Computed properties of PtGaAl4 (I41/amd)

The starting structure is a calculated one from the Alexandria database (agm005936714).

We optimised the atoms and lattice with plane-wave r2SCAN in our DFT code, keeping the symmetry. For comparison we relaxed it with PBEsol (our DFT code) and the machine-learned potential PET-OMat-S.

Computing times, on virtual CPUs of a shared AMD EPYC server
Method | k-points | One run
r2SCAN (our DFT code) | 7×7×7 | 68 s on 1 CPU
r2SCAN (VASP) | 7×7×7 | not given
PBEsol (our DFT code) | 7×7×7 | 62 s on 1 CPU
TASK (VASP) | 7×7×7 | not given
r2SCAN+SOC (our DFT code) | 7×7×7 | 60 s on 2 CPUs
HSE06 (our DFT code) | 7×7×7 | 37 s on 8 CPUs
PET-OMat-S | n/a | under 1 s on 1 CPU
One run is the wall time to compute the 12-atom cell from scratch, at fixed geometry with those k-points, plus any analysis of its bands, orbitals and charges, which differs between methods.

The density of states is a broadened average over interpolated bands, and can be 20% or more from the value at the Fermi level itself.

The crystal is tetragonal (I41/amd). Its primitive cell in POSCAR format:
PtGaAl4
1.0
-2.9748 2.9748 5.9586
2.9748 -2.9748 5.9586
2.9748 2.9748 -5.9586
Al Ga Pt
8 2 2
Direct
0.5 0.238 0.738
0.5 0.762 0.262
0 0.762 0.762
0 0.238 0.238
0.762 0.5 0.762
0.238 0.5 0.238
0.238 0 0.738
0.762 0 0.262
0.375 0.625 0.75
0.625 0.375 0.25
0.875 0.125 0.75
0.125 0.875 0.25

At 0 K, PBEsol finds no imaginary vibration at the zone centre.

Property | Method and value
Formation energy (eV/atom) | r2SCAN gives −0.555, PBEsol gives −0.484, PET-OMat-S gives −0.478
Volume per atom (Å³) | r2SCAN gives 17.58, PBEsol gives 17.52, PET-OMat-S gives 17.94
Bulk modulus (GPa) | PBEsol gives 104, PET-OMat-S gives 89
Density of states within 0.4 eV of E_F (states/eV per atom) | r2SCAN gives 0.22, PBEsol gives 0.23
Shear modulus (GPa) | PBEsol gives 55, PET-OMat-S gives 51
Debye temperature from elasticity (K) | PBEsol gives 391, PET-OMat-S gives 376
Highest phonon at Γ (cm⁻¹) | PBEsol gives 371, PET-OMat-S gives 349

It has no band gap in r2SCAN. It has none in HSE06 either.